Relaxed structures from a DFT study of interstitial Au in WS2 (P63/mmc)

They can include metastable forms and reference structures, such as a clean host or a free molecule. Learned potentials proposed many of the starting structures, and made any amorphous part.

A periodic cell (AuS36W18, charge +1), relaxed in r2SCAN+rVV10:
55
Lattice="9.5115 0 0 4.7557 8.2372 0 0 0 12.4942" pbc="T T T"
Au 3.142 1.822 0.307
S 1.448 0.838 1.707
S 4.887 0.849 1.703
S 7.925 0.923 1.696
S 6.35 3.667 1.691
S 9.51 3.665 1.686
S 3.178 3.811 1.702
S 4.76 6.404 1.695
S 7.928 6.405 1.685
S 11.097 6.408 1.691
W 3.165 1.826 3.202
W 7.929 4.578 3.248
W 6.359 1.844 3.268
W 9.484 1.842 3.269
W 4.777 4.584 3.268
W 11.075 4.586 3.261
W 6.337 7.291 3.267
W 9.51 7.296 3.261
W 12.678 7.319 3.254
S 1.606 0.927 4.784
S 4.736 0.927 4.782
S 7.925 0.911 4.826
S 3.171 3.638 4.782
S 6.357 3.67 4.824
S 9.507 3.669 4.822
S 4.752 6.407 4.825
S 7.93 6.401 4.822
S 11.1 6.409 4.822
S 3.172 1.83 7.678
S 6.366 1.841 7.69
S 9.485 1.838 7.689
S 4.779 4.59 7.69
S 7.928 4.576 7.723
S 11.074 4.591 7.689
S 6.335 7.294 7.689
S 9.514 7.294 7.689
S 12.68 7.319 7.719
W 1.548 0.893 9.209
W 4.803 0.892 9.212
W 3.174 3.714 9.212
W 7.929 0.922 9.272
W 6.343 3.662 9.271
W 9.52 3.66 9.269
W 4.763 6.406 9.271
W 7.929 6.415 9.269
W 11.094 6.405 9.269
S 3.17 1.829 10.612
S 6.331 1.82 10.821
S 9.522 1.818 10.819
S 4.744 4.57 10.821
S 7.928 4.576 10.834
S 11.106 4.571 10.822
S 6.337 7.334 10.82
S 9.513 7.33 10.822
S 12.679 7.318 10.833

A periodic cell (AuS36W18, charge -1), relaxed in r2SCAN+rVV10:
55
Lattice="9.5115 0 0 4.7557 8.2372 0 0 0 12.4942" pbc="T T T"
Au 3.175 0.044 0.007
S 1.564 0.957 1.747
S 4.788 0.966 1.745
S 7.932 0.966 1.715
S 3.17 3.687 1.697
S 6.361 3.69 1.717
S 9.495 3.687 1.721
S 4.759 6.441 1.7
S 7.922 6.423 1.737
S 11.088 6.442 1.698
W 3.17 1.862 3.282
W 6.363 1.874 3.312
W 9.495 1.869 3.314
W 4.758 4.595 3.257
W 7.924 4.598 3.318
W 11.087 4.602 3.258
W 6.334 7.353 3.286
W 9.511 7.356 3.282
W 12.671 7.359 3.259
S 1.589 0.95 4.848
S 4.761 0.954 4.845
S 3.171 3.704 4.818
S 4.738 6.429 4.819
S 7.928 6.447 4.848
S 11.105 6.433 4.821
S 7.929 0.931 4.851
S 6.335 3.705 4.854
S 9.518 3.702 4.851
S 3.168 1.854 7.662
S 6.36 1.875 7.695
S 9.502 1.871 7.694
S 4.764 4.599 7.659
S 7.926 4.599 7.699
S 11.088 4.601 7.661
S 6.337 7.348 7.669
S 9.507 7.351 7.666
S 12.679 7.372 7.662
W 1.586 0.946 9.231
W 4.763 0.95 9.226
W 3.172 3.705 9.192
W 4.734 6.43 9.202
W 7.926 6.441 9.234
W 11.114 6.433 9.198
W 7.936 0.944 9.255
W 6.339 3.708 9.258
W 9.521 3.702 9.256
S 3.175 1.882 10.772
S 6.336 1.861 10.814
S 9.521 1.859 10.816
S 4.733 4.613 10.795
S 7.927 4.616 10.819
S 11.116 4.616 10.791
S 6.308 7.338 10.772
S 9.534 7.346 10.768
S 12.676 7.337 10.798

A periodic cell (AuS36W18, atomic moments summing to 0.8 μB), relaxed in r2SCAN+rVV10:
55
Lattice="9.5115 0 0 4.7557 8.2372 0 0 0 12.4942" pbc="T T T"
Au 3.174 0.04 0.009
S 1.565 0.96 1.748
S 4.78 0.963 1.746
S 7.93 0.962 1.705
S 3.171 3.687 1.692
S 6.355 3.692 1.706
S 9.501 3.691 1.708
S 4.762 6.444 1.693
S 7.925 6.421 1.743
S 11.089 6.445 1.692
W 3.168 1.867 3.283
W 6.36 1.872 3.292
W 9.491 1.871 3.295
W 4.755 4.601 3.25
W 7.923 4.591 3.296
W 11.091 4.605 3.252
W 6.331 7.35 3.284
W 9.514 7.351 3.282
W 12.675 7.356 3.251
S 7.928 0.936 4.837
S 1.583 0.952 4.838
S 4.763 0.954 4.836
S 3.172 3.707 4.814
S 6.334 3.702 4.838
S 9.521 3.702 4.838
S 4.741 6.431 4.814
S 7.927 6.439 4.838
S 11.109 6.434 4.816
S 3.169 1.864 7.675
S 6.356 1.872 7.699
S 9.499 1.869 7.698
S 4.763 4.602 7.675
S 7.925 4.596 7.7
S 11.086 4.601 7.675
S 6.334 7.349 7.678
S 9.513 7.351 7.675
S 12.681 7.367 7.676
W 1.582 0.952 9.231
W 4.766 0.953 9.229
W 3.173 3.713 9.216
W 4.738 6.431 9.222
W 7.928 6.436 9.232
W 11.117 6.432 9.218
W 7.932 0.947 9.262
W 6.341 3.702 9.263
W 9.517 3.698 9.262
S 3.172 1.883 10.769
S 6.334 1.859 10.82
S 9.519 1.858 10.821
S 4.741 4.611 10.807
S 7.926 4.616 10.822
S 11.107 4.612 10.805
S 6.317 7.341 10.769
S 9.532 7.343 10.766
S 12.678 7.341 10.808

A periodic cell (AuS76W38, charge +1), relaxed in r2SCAN+rVV10:
115
Lattice="-11.0967 -8.2372 0 -12.6819 5.4914 0 -6.341 0 -12.4942" pbc="T T T"
Au -26.962 -0.917 -12.195
S -20.611 -4.573 -10.856
S -19.021 -1.83 -10.859
S -9.504 -1.826 -10.856
S -20.605 0.915 -10.859
S -17.437 0.915 -10.859
S -14.266 0.909 -10.856
S -11.095 0.916 -10.858
S -15.99 -7.402 -10.815
S -23.777 -4.592 -10.848
S -17.44 -4.574 -10.844
S -14.264 -4.419 -10.816
S -25.229 -1.908 -10.816
S -22.18 -1.826 -10.849
S -15.859 -1.822 -10.849
S -12.667 -1.821 -10.847
S -23.772 0.919 -10.845
S -7.939 0.923 -10.847
S -19.024 3.649 -10.848
S -15.851 3.655 -10.844
W -17.469 -6.392 -9.264
W -14.267 -6.407 -9.316
W -25.36 -3.696 -9.265
W -22.194 -3.662 -9.291
W -19.026 -3.658 -9.293
W -15.877 -3.641 -9.266
W -12.651 -3.64 -9.265
W -23.747 -0.901 -9.266
W -20.601 -0.914 -9.293
W -17.439 -0.911 -9.294
W -14.264 -0.915 -9.29
W -11.089 -0.908 -9.291
W -7.925 -0.913 -9.29
W -22.185 1.834 -9.293
W -19.023 1.826 -9.293
W -15.852 1.823 -9.292
W -12.679 1.822 -9.292
W -9.519 1.833 -9.291
W -17.44 4.541 -9.264
S -15.841 -7.316 -7.74
S -20.61 -4.574 -7.734
S -17.453 -4.565 -7.71
S -14.264 -4.588 -7.742
S -11.076 -4.565 -7.711
S -25.374 -1.825 -7.743
S -22.176 -1.835 -7.723
S -19.021 -1.828 -7.734
S -15.855 -1.814 -7.721
S -12.673 -1.813 -7.72
S -9.506 -1.827 -7.733
S -20.604 0.915 -7.734
S -17.438 0.913 -7.734
S -14.266 0.911 -7.732
S -11.096 0.916 -7.729
S -7.944 0.914 -7.719
S -19.034 3.649 -7.72
S -15.851 3.638 -7.708
S -12.671 3.645 -7.721
S -11.149 -6.397 -4.769
S -22.211 -3.713 -4.768
S -19.007 -3.712 -4.767
S -9.546 -3.62 -4.767
S -20.607 -0.916 -4.807
S -17.385 -0.906 -4.766
S -18.987 1.869 -4.767
S -17.432 -6.422 -4.702
S -14.282 -6.406 -4.702
S -15.84 -3.669 -4.709
S -12.698 -3.65 -4.709
S -14.253 -0.913 -4.701
S -11.106 -0.904 -4.701
S -7.926 -0.902 -4.709
S -4.747 -0.904 -4.702
S -15.835 1.836 -4.707
S -12.687 1.815 -4.701
S -9.514 1.81 -4.708
S -14.279 4.569 -4.71
W -7.926 -4.521 -3.267
W -22.241 -1.859 -3.268
W -18.975 -1.859 -3.266
W -12.689 -7.321 -3.16
W -20.609 -4.576 -3.183
W -17.435 -4.584 -3.16
W -11.095 -4.577 -3.185
W -15.845 -1.83 -3.159
W -9.516 -1.825 -3.159
W -6.336 -1.826 -3.159
W -17.439 0.913 -3.182
W -12.685 3.653 -3.159
W -14.266 -4.579 -3.14
W -12.679 -1.83 -3.136
W -14.267 0.911 -3.135
W -11.099 0.916 -3.136
W -7.925 0.916 -3.14
W -4.755 0.914 -3.133
W -15.854 3.66 -3.141
S -20.608 -0.916 -1.881
S -14.259 -6.409 -1.578
S -11.072 -6.418 -1.639
S -15.857 -3.659 -1.589
S -12.663 -3.674 -1.59
S -9.491 -3.677 -1.638
S -6.362 -3.678 -1.637
S -22.191 -3.635 -1.638
S -19.026 -3.636 -1.637
S -17.462 -0.927 -1.637
S -14.272 -0.922 -1.577
S -11.089 -0.918 -1.577
S -7.926 -0.922 -1.589
S -4.76 -0.922 -1.578
S -15.871 1.82 -1.589
S -12.684 1.837 -1.577
S -6.344 1.837 -1.578
S -9.511 1.851 -1.589
S -14.262 4.578 -1.59

A periodic cell (AuS76W38, charge -1), relaxed in r2SCAN+rVV10:
115
Lattice="-11.0967 -8.2372 0 -12.6819 5.4914 0 -6.341 0 -12.4942" pbc="T T T"
S -23.803 -4.56 -10.856
S -20.619 -4.567 -10.881
S -17.44 -4.592 -10.861
S -14.267 -4.604 -10.854
S -22.206 -1.815 -10.86
S -19.023 -1.827 -10.893
S -15.851 -1.845 -10.879
S -12.682 -1.844 -10.888
S -9.499 -1.824 -10.889
S -23.772 0.901 -10.865
S -20.596 0.925 -10.879
S -17.421 0.921 -10.862
S -14.283 0.919 -10.864
S -11.108 0.925 -10.889
S -7.914 0.929 -10.865
S -18.998 3.677 -10.856
S -15.871 -7.311 -10.783
S -25.343 -1.818 -10.785
S -15.853 3.643 -10.785
W -22.198 -3.653 -9.308
W -19.028 -3.651 -9.319
W -15.855 -3.669 -9.306
W -12.674 -3.666 -9.31
W -20.599 -0.911 -9.318
W -17.441 -0.924 -9.32
W -14.262 -0.924 -9.321
W -11.097 -0.912 -9.335
W -7.924 -0.905 -9.312
W -22.188 1.84 -9.32
W -19.014 1.832 -9.307
W -12.69 1.828 -9.311
W -9.52 1.834 -9.324
W -17.462 -6.393 -9.247
W -14.27 -6.404 -9.245
W -25.364 -3.664 -9.245
W -23.752 -0.894 -9.245
W -15.852 1.803 -9.247
W -17.44 4.577 -9.243
S -20.611 -4.576 -7.764
S -19.023 -1.829 -7.759
S -15.848 -1.832 -7.762
S -12.672 -1.827 -7.766
S -9.515 -1.821 -7.766
S -20.606 0.921 -7.76
S -11.098 0.91 -7.767
S -15.869 -7.311 -7.685
S -17.453 -4.547 -7.73
S -14.263 -4.549 -7.73
S -11.079 -4.541 -7.731
S -25.348 -1.82 -7.688
S -22.16 -1.83 -7.734
S -17.456 0.888 -7.734
S -14.248 0.886 -7.736
S -7.962 0.914 -7.734
S -15.855 3.642 -7.685
S -12.66 3.645 -7.73
S -19.049 3.652 -7.729
S -17.424 -6.437 -4.767
S -11.12 -6.391 -4.767
S -22.211 -3.673 -4.808
S -19.009 -3.673 -4.811
S -15.818 -3.661 -4.763
S -9.533 -3.631 -4.762
S -20.607 -0.897 -4.812
S -17.414 -0.907 -4.767
S -12.701 1.795 -4.765
S -9.517 1.802 -4.767
S -19.007 1.858 -4.763
S -14.302 4.575 -4.763
S -14.266 -6.408 -4.732
S -12.682 -3.656 -4.729
S -14.265 -0.926 -4.73
S -11.109 -0.919 -4.73
S -7.932 -0.914 -4.735
S -4.758 -0.917 -4.738
S -15.856 1.824 -4.736
W -20.608 -4.58 -3.251
W -22.195 -1.829 -3.252
W -19.022 -1.832 -3.253
W -12.71 3.639 -3.251
W -12.679 -7.331 -3.189
W -17.415 -4.591 -3.249
W -14.26 -4.58 -3.173
W -11.091 -4.574 -3.185
W -7.929 -4.549 -3.25
W -15.857 -1.842 -3.185
W -12.684 -1.833 -3.162
W -9.518 -1.823 -3.175
W -6.339 -1.822 -3.177
W -17.448 0.913 -3.19
W -14.274 0.906 -3.177
W -11.107 0.919 -3.186
W -7.925 0.923 -3.19
W -4.751 0.905 -3.177
W -15.863 3.656 -3.179
S -22.215 -3.674 -1.711
S -19.006 -3.673 -1.714
S -20.609 -0.897 -1.712
S -14.258 -6.417 -1.616
S -11.073 -6.423 -1.641
S -15.866 -3.676 -1.632
S -12.672 -3.671 -1.607
S -9.497 -3.665 -1.633
S -6.36 -3.667 -1.635
S -17.465 -0.932 -1.641
S -14.282 -0.922 -1.608
S -11.098 -0.902 -1.608
S -7.929 -0.902 -1.618
S -4.757 -0.919 -1.604
S -15.867 1.821 -1.618
S -12.69 1.844 -1.631
S -6.34 1.845 -1.636
S -9.513 1.857 -1.642
S -14.256 4.561 -1.637
Au -20.607 -2.744 -0.001

A periodic cell (AuS76W38, atomic moments summing to 0.8 μB), relaxed in r2SCAN+rVV10:
115
Lattice="-11.0967 -8.2372 0 -12.6819 5.4914 0 -6.341 0 -12.4942" pbc="T T T"
S -23.802 -4.561 -10.858
S -20.618 -4.568 -10.884
S -17.439 -4.586 -10.866
S -14.266 -4.602 -10.857
S -22.201 -1.819 -10.865
S -19.022 -1.828 -10.893
S -15.85 -1.842 -10.883
S -12.681 -1.842 -10.891
S -9.499 -1.823 -10.891
S -23.772 0.907 -10.868
S -20.596 0.925 -10.883
S -17.425 0.92 -10.867
S -14.278 0.917 -10.868
S -11.107 0.924 -10.892
S -7.918 0.927 -10.869
S -18.998 3.678 -10.858
S -15.87 -7.309 -10.782
S -25.341 -1.817 -10.781
S -15.852 3.641 -10.782
W -17.465 -6.389 -9.261
W -22.196 -3.655 -9.311
W -19.027 -3.653 -9.323
W -15.853 -3.666 -9.31
W -12.676 -3.663 -9.313
W -23.748 -0.894 -9.26
W -20.599 -0.911 -9.322
W -17.439 -0.922 -9.323
W -14.262 -0.923 -9.324
W -11.096 -0.913 -9.336
W -7.924 -0.907 -9.315
W -22.187 1.841 -9.324
W -19.016 1.833 -9.311
W -15.851 1.798 -9.261
W -12.687 1.829 -9.314
W -9.52 1.833 -9.326
W -14.267 -6.397 -9.245
W -25.358 -3.665 -9.245
W -17.444 4.574 -9.244
S -20.608 -4.576 -7.765
S -19.021 -1.829 -7.763
S -15.849 -1.83 -7.764
S -12.672 -1.826 -7.767
S -9.515 -1.821 -7.768
S -20.606 0.921 -7.763
S -11.098 0.91 -7.769
S -15.871 -7.308 -7.695
S -17.45 -4.548 -7.737
S -14.263 -4.546 -7.731
S -11.08 -4.542 -7.738
S -25.342 -1.817 -7.696
S -22.161 -1.83 -7.739
S -17.454 0.89 -7.739
S -14.248 0.888 -7.74
S -7.959 0.915 -7.74
S -15.853 3.638 -7.694
S -12.658 3.645 -7.732
S -19.048 3.652 -7.731
S -17.425 -6.435 -4.758
S -11.12 -6.391 -4.763
S -22.215 -3.675 -4.799
S -19.004 -3.675 -4.8
S -15.82 -3.661 -4.755
S -9.531 -3.633 -4.756
S -20.608 -0.893 -4.801
S -17.412 -0.906 -4.764
S -12.699 1.798 -4.757
S -9.516 1.801 -4.764
S -19.007 1.855 -4.756
S -14.299 4.576 -4.756
S -14.267 -6.407 -4.73
S -12.681 -3.655 -4.726
S -14.263 -0.925 -4.727
S -11.107 -0.919 -4.728
S -7.93 -0.916 -4.732
S -4.757 -0.917 -4.732
S -15.854 1.825 -4.732
W -22.2 -1.827 -3.25
W -19.017 -1.828 -3.251
W -12.679 -7.328 -3.184
W -20.609 -4.586 -3.25
W -17.41 -4.594 -3.234
W -14.258 -4.579 -3.169
W -11.092 -4.575 -3.181
W -7.928 -4.544 -3.235
W -15.855 -1.838 -3.181
W -12.683 -1.832 -3.159
W -9.517 -1.822 -3.171
W -6.339 -1.823 -3.172
W -17.445 0.913 -3.185
W -14.274 0.905 -3.171
W -11.103 0.918 -3.182
W -7.925 0.92 -3.185
W -4.751 0.908 -3.172
W -12.712 3.64 -3.235
W -15.861 3.657 -3.173
S -22.215 -3.675 -1.713
S -19.005 -3.674 -1.714
S -20.609 -0.894 -1.714
S -14.257 -6.415 -1.611
S -11.073 -6.422 -1.637
S -15.86 -3.673 -1.626
S -12.672 -3.67 -1.604
S -9.5 -3.663 -1.627
S -6.354 -3.665 -1.629
S -17.463 -0.932 -1.637
S -14.279 -0.922 -1.604
S -11.097 -0.903 -1.604
S -7.928 -0.903 -1.612
S -4.756 -0.917 -1.602
S -15.864 1.821 -1.612
S -12.688 1.839 -1.626
S -6.339 1.841 -1.629
S -9.512 1.857 -1.638
S -14.259 4.565 -1.629
Au -20.605 -2.743 0

A periodic cell (AuS36W18, charge +1), relaxed in r2SCAN+rVV10:
55
Lattice="9.5115 0 0 4.7557 8.2372 0 0 0 12.4942" pbc="T T T"
S 1.554 0.89 1.475
S 4.741 0.895 1.472
S 7.904 0.907 1.482
S 3.144 3.624 1.466
S 6.331 3.631 1.484
S 9.472 3.628 1.485
S 4.743 6.387 1.468
S 7.899 6.377 1.477
S 11.06 6.386 1.466
W 3.141 1.779 3.022
W 6.314 1.802 3.049
W 4.735 4.539 3.012
W 11.059 4.54 3.012
W 6.33 7.302 3.03
W 9.463 7.302 3.024
W 12.653 7.304 3.009
W 9.485 1.8 3.052
W 7.898 4.549 3.053
S 3.149 3.613 4.548
S 4.74 6.386 4.55
S 11.059 6.392 4.545
S 1.569 0.888 4.603
S 4.729 0.888 4.601
S 7.903 0.88 4.606
S 6.309 3.64 4.607
S 9.497 3.64 4.609
S 7.904 6.388 4.604
Au 12.645 5.48 6.281
S 3.123 1.832 7.954
S 6.297 1.824 7.961
S 9.456 1.823 7.959
S 4.724 4.557 8.015
S 7.878 4.561 7.958
S 11.042 4.564 8.011
S 6.284 7.309 7.953
S 9.472 7.309 7.954
S 12.632 7.336 8.016
W 1.541 0.911 9.509
W 4.712 0.911 9.513
W 7.884 0.934 9.541
W 6.319 3.647 9.537
W 9.452 3.647 9.532
W 4.721 6.409 9.55
W 7.883 6.4 9.509
W 3.129 3.645 9.552
W 11.045 6.409 9.551
S 3.121 1.805 11.079
S 6.284 1.817 11.091
S 9.472 1.821 11.087
S 4.721 4.562 11.095
S 7.883 4.572 11.085
S 11.039 4.561 11.093
S 6.309 7.321 11.077
S 9.45 7.319 11.078
S 12.636 7.325 11.097

A periodic cell (AuS36W18, charge +1), relaxed in r2SCAN+rVV10:
55
Lattice="9.5115 0 0 4.7557 8.2372 0 0 0 12.4942" pbc="T T T"
S 1.571 0.905 1.546
S 4.713 0.885 1.504
S 7.943 0.886 1.502
S 3.127 3.638 1.506
S 9.532 3.643 1.507
S 6.329 3.654 1.482
S 4.741 6.431 1.504
S 7.92 6.429 1.507
S 11.087 6.397 1.542
W 6.325 1.766 3.013
W 4.695 4.591 3.017
W 7.954 4.588 3.019
W 3.157 1.819 3.085
W 9.489 1.821 3.084
W 11.082 4.556 3.089
W 6.326 7.3 3.085
W 9.49 7.312 3.086
W 12.674 7.313 3.083
S 6.327 3.657 4.41
S 1.572 0.906 4.646
S 4.763 0.914 4.627
S 7.898 0.913 4.628
S 3.179 3.663 4.633
S 9.486 3.663 4.632
S 4.743 6.382 4.633
S 7.919 6.381 4.633
S 11.088 6.4 4.646
Au 6.296 3.594 6.595
S 6.29 1.622 7.989
S 3.124 1.78 7.962
S 9.471 1.784 7.955
S 11.056 4.524 7.964
S 4.579 4.606 7.964
S 8.015 4.603 7.975
S 6.3 7.277 7.954
S 9.463 7.279 7.965
S 12.643 7.278 7.96
W 1.543 0.87 9.512
W 4.688 0.859 9.543
W 7.913 0.86 9.534
W 3.115 3.608 9.534
W 6.305 3.618 9.466
W 9.496 3.606 9.535
W 4.715 6.387 9.528
W 7.89 6.389 9.535
W 11.059 6.368 9.518
S 4.734 4.522 11.047
S 7.865 4.519 11.05
S 3.109 1.777 11.088
S 6.299 1.803 11.051
S 9.479 1.777 11.085
S 11.057 4.537 11.085
S 6.298 7.285 11.081
S 9.476 7.27 11.089
S 12.637 7.273 11.084

A periodic cell (AuS76W38, charge +1), relaxed in r2SCAN+rVV10:
115
Lattice="-11.0967 -8.2372 0 -12.6819 5.4914 0 -6.341 0 -12.4942" pbc="T T T"
S -23.763 0.931 -11.057
S -15.857 -7.316 -10.952
S -23.764 -4.577 -10.951
S -14.307 -4.57 -11.015
S -25.386 -1.86 -11.016
S -22.14 -1.859 -11.015
S -18.99 -1.828 -10.952
S -15.849 -1.807 -10.952
S -12.685 -1.761 -11.013
S -9.478 -1.762 -11.012
S -20.538 0.92 -11.012
S -18.995 3.683 -10.951
S -20.582 -4.573 -10.944
S -17.438 -4.564 -10.943
S -17.407 0.929 -10.942
S -14.258 0.946 -10.942
S -7.906 0.945 -10.943
S -11.08 0.952 -10.949
S -15.847 3.662 -10.943
W -12.715 -3.618 -9.516
W -23.763 -0.957 -9.519
W -22.13 1.873 -9.514
W -17.422 -6.389 -9.378
W -14.251 -6.391 -9.431
W -25.354 -3.652 -9.403
W -22.173 -3.652 -9.403
W -19.011 -3.648 -9.378
W -15.845 -3.647 -9.403
W -20.594 -0.9 -9.429
W -17.424 -0.899 -9.382
W -14.254 -0.893 -9.401
W -11.081 -0.902 -9.427
W -7.908 -0.894 -9.401
W -19.001 1.844 -9.401
W -15.837 1.845 -9.372
W -12.668 1.844 -9.38
W -9.493 1.844 -9.377
W -17.42 4.591 -9.382
S -11.082 -4.563 -8.132
S -14.225 -4.55 -7.886
S -25.326 -1.797 -7.886
S -22.201 -1.797 -7.886
S -12.662 -1.844 -7.883
S -9.5 -1.843 -7.882
S -20.619 0.94 -7.883
S -15.815 -7.295 -7.833
S -20.601 -4.558 -7.819
S -17.416 -4.555 -7.819
S -19.028 -1.803 -7.832
S -15.831 -1.819 -7.832
S -17.431 0.931 -7.818
S -14.248 0.922 -7.817
S -11.081 0.907 -7.831
S -7.908 0.923 -7.819
S -19.013 3.674 -7.831
S -15.831 3.684 -7.819
S -12.666 3.684 -7.831
Au -11.103 -4.6 -5.952
S -17.45 -6.426 -4.624
S -14.283 -6.429 -4.607
S -22.196 -3.688 -4.613
S -19.035 -3.683 -4.624
S -15.875 -3.687 -4.613
S -12.829 -3.603 -4.578
S -9.385 -3.6 -4.576
S -23.792 -1.094 -4.579
S -20.616 -0.938 -4.608
S -17.445 -0.94 -4.621
S -14.28 -0.921 -4.613
S -11.109 -0.93 -4.608
S -7.938 -0.922 -4.613
S -4.774 -0.937 -4.621
S -19.022 1.804 -4.612
S -15.865 1.811 -4.625
S -12.693 1.817 -4.622
S -9.523 1.811 -4.624
S -14.293 4.549 -4.613
W -20.616 -4.601 -3.059
W -17.455 -4.597 -3.059
W -11.109 -4.595 -3.078
W -19.029 -1.855 -3.058
W -15.863 -1.85 -3.056
W -6.354 -1.849 -3.055
W -17.441 0.893 -3.057
W -14.28 0.905 -3.059
W -11.107 0.903 -3.058
W -7.936 0.903 -3.058
W -4.774 0.894 -3.057
W -15.87 3.636 -3.058
W -12.694 3.643 -3.057
W -12.722 -7.362 -3.028
W -14.31 -4.61 -3.027
W -7.906 -4.611 -3.028
W -22.177 -1.87 -3.029
W -12.697 -1.814 -3.028
W -9.52 -1.814 -3.027
S -14.299 -6.438 -1.471
S -11.108 -6.415 -1.504
S -22.2 -3.699 -1.485
S -19.034 -3.686 -1.498
S -15.883 -3.677 -1.485
S -12.683 -3.686 -1.503
S -9.534 -3.686 -1.504
S -6.333 -3.677 -1.486
S -20.601 -0.948 -1.474
S -17.446 -0.939 -1.499
S -14.291 -0.918 -1.486
S -11.109 -0.911 -1.472
S -7.927 -0.919 -1.484
S -4.772 -0.936 -1.499
S -15.863 1.811 -1.497
S -12.693 1.817 -1.5
S -9.521 1.813 -1.497
S -6.356 1.812 -1.497
S -14.286 4.538 -1.485

A periodic cell (AuS36W18, charge +1), relaxed in r2SCAN+rVV10:
55
Lattice="9.5115 0 0 4.7557 8.2372 0 0 0 12.4942" pbc="T T T"
S 1.592 0.981 1.701
S 4.791 0.977 1.7
S 3.194 3.717 1.687
S 6.359 3.702 1.698
S 9.534 3.694 1.702
S 4.763 6.464 1.702
S 7.946 6.458 1.686
S 11.134 6.466 1.703
S 7.949 0.971 1.912
W 3.188 1.874 3.247
W 7.943 4.617 3.25
W 11.108 4.627 3.248
W 6.353 7.374 3.249
W 9.53 7.371 3.249
W 6.314 1.906 3.311
W 9.57 1.903 3.315
W 4.78 4.629 3.251
W 12.7 7.322 3.314
S 1.637 0.958 4.829
S 4.748 0.955 4.828
S 7.946 0.968 4.847
S 3.193 3.714 4.796
S 6.36 3.743 4.83
S 9.538 3.743 4.83
S 4.804 6.441 4.831
S 11.091 6.441 4.83
S 7.946 6.457 4.792
S 3.192 1.871 7.713
S 9.512 1.855 7.75
S 4.771 4.605 7.713
S 7.941 4.618 7.715
S 11.12 4.609 7.711
S 6.367 7.349 7.713
S 9.513 7.347 7.712
S 12.701 7.376 7.749
S 6.38 1.853 7.751
W 1.631 0.94 9.266
W 4.76 0.937 9.266
W 7.953 0.953 9.331
W 3.194 3.699 9.282
W 6.362 3.719 9.273
W 9.535 3.726 9.266
W 4.799 6.429 9.269
W 7.943 6.441 9.287
W 11.094 6.433 9.264
S 3.191 1.857 10.838
S 6.237 1.926 10.829
S 9.664 1.943 10.826
S 4.777 4.608 10.842
S 7.943 4.612 10.848
S 11.11 4.614 10.838
S 12.696 7.199 10.823
S 6.36 7.353 10.846
S 9.523 7.351 10.843
Au 7.98 0.933 12.225

A periodic cell (AuS76W38, charge +1), relaxed in r2SCAN+rVV10:
115
Lattice="-11.0967 -8.2372 0 -12.6819 5.4914 0 -6.341 0 -12.4942" pbc="T T T"
S -15.849 -7.308 -10.909
S -17.456 -4.556 -10.896
S -14.263 -4.569 -10.897
S -25.343 -1.812 -10.85
S -15.859 -1.82 -10.908
S -12.68 -1.828 -10.908
S -9.512 -1.842 -10.896
S -23.776 0.901 -10.85
S -17.443 0.922 -10.896
S -14.263 0.93 -10.907
S -11.097 0.929 -10.896
S -7.933 0.925 -10.908
S -19.02 3.664 -10.908
S -15.835 3.679 -10.896
S -23.759 -4.553 -10.848
S -20.627 -4.554 -10.847
S -19.045 -1.812 -10.847
S -20.61 0.9 -10.849
S -22.194 -1.823 -10.609
W -14.266 -0.906 -9.352
W -17.439 -6.399 -9.348
W -14.274 -6.398 -9.328
W -25.362 -3.651 -9.302
W -19.023 -3.652 -9.3
W -15.852 -3.65 -9.345
W -12.683 -3.644 -9.327
W -17.429 -0.907 -9.326
W -11.097 -0.907 -9.345
W -7.923 -0.907 -9.349
W -22.192 1.839 -9.302
W -19.02 1.847 -9.326
W -15.85 1.84 -9.344
W -12.687 1.835 -9.326
W -9.506 1.833 -9.326
W -17.437 4.589 -9.349
W -22.193 -3.708 -9.219
W -23.826 -0.878 -9.223
W -20.56 -0.879 -9.22
S -15.866 -7.315 -7.783
S -17.421 -4.578 -7.775
S -14.278 -4.561 -7.776
S -15.838 -1.823 -7.783
S -12.687 -1.809 -7.782
S -9.509 -1.803 -7.776
S -17.426 0.931 -7.774
S -14.275 0.913 -7.781
S -11.097 0.911 -7.775
S -7.917 0.913 -7.782
S -19.017 3.684 -7.782
S -15.869 3.664 -7.776
S -20.574 -4.608 -7.717
S -11.113 -4.518 -7.72
S -25.414 -1.831 -7.72
S -22.195 -1.822 -7.682
S -18.971 -1.832 -7.717
S -20.591 0.974 -7.718
S -12.717 3.631 -7.718
S -17.445 -6.431 -4.777
S -14.264 -6.43 -4.774
S -11.097 -6.416 -4.761
S -22.196 -3.669 -4.761
S -19.04 -3.679 -4.784
S -15.853 -3.655 -4.753
S -12.665 -3.68 -4.786
S -9.508 -3.671 -4.76
S -20.622 -0.918 -4.772
S -17.424 -0.928 -4.752
S -14.278 -0.929 -4.754
S -11.079 -0.922 -4.776
S -7.926 -0.924 -4.767
S -4.755 -0.918 -4.764
S -19.031 1.839 -4.774
S -15.852 1.845 -4.787
S -12.671 1.834 -4.775
S -9.516 1.818 -4.763
S -14.266 4.57 -4.762
W -12.68 -7.335 -3.201
W -20.614 -4.588 -3.202
W -17.467 -4.606 -3.23
W -14.24 -4.604 -3.229
W -11.093 -4.588 -3.201
W -7.925 -4.583 -3.202
W -19.053 -1.853 -3.228
W -12.65 -1.854 -3.23
W -22.2 -1.84 -3.201
W -15.852 -1.838 -3.178
W -9.503 -1.841 -3.203
W -6.343 -1.83 -3.203
W -17.44 0.943 -3.229
W -14.264 0.943 -3.231
W -11.097 0.905 -3.204
W -7.933 0.9 -3.204
W -4.758 0.907 -3.204
W -15.853 3.66 -3.202
W -12.68 3.658 -3.201
S -15.854 -3.825 -1.679
S -19.028 -3.674 -1.65
S -17.569 -0.845 -1.679
S -14.128 -0.842 -1.68
S -15.851 1.831 -1.651
S -14.258 -6.423 -1.645
S -11.096 -6.417 -1.635
S -22.194 -3.669 -1.635
S -12.676 -3.672 -1.65
S -9.505 -3.672 -1.637
S -6.341 -3.652 -1.645
S -20.619 -0.928 -1.645
S -11.082 -0.93 -1.646
S -7.926 -0.923 -1.636
S -4.755 -0.916 -1.638
S -12.679 1.836 -1.645
S -9.517 1.818 -1.638
S -6.355 1.813 -1.647
S -14.266 4.569 -1.635
Au -15.833 -1.844 -0.295
